Relaxed structures: Pt4S5Se3

In Pt4S5Se3, every Pt atom was replaced by Ge, Zr or Sn. Each began in the structure of Pt4S5Se3, and the atoms and the lattice relaxed within its symmetry.

Zr4S5Se3 (Pm), held on the lattice of Pt4S5Se3, relaxed in PBE+D3(BJ):
{"group": "Pm", "cell": {"a": 6.323, "b": 3.651, "c": 9.504, "beta": 90.09}, "sites": [["S", "1a", 0.2571, 0, 0.1328], ["S", "1a", 0.3596, 0, 0.6422], ["S", "1a", 0.6005, 0, 0.8891], ["S", "1b", 0.1594, 0.5, 0.3639], ["S", "1b", 0.2297, 0.5, 0.8602], ["Se", "1a", 0.6844, 0, 0.3339], ["Se", "1b", 0.8331, 0.5, 0.6792], ["Se", "1b", 0.8859, 0.5, 0.1129], ["Zr", "1a", 0.0167, 0, 0.511], ["Zr", "1a", 0.9835, 0, 0.9202], ["Zr", "1b", 0.4929, 0.5, 0.0587], ["Zr", "1b", 0.497, 0.5, 0.4957]]}
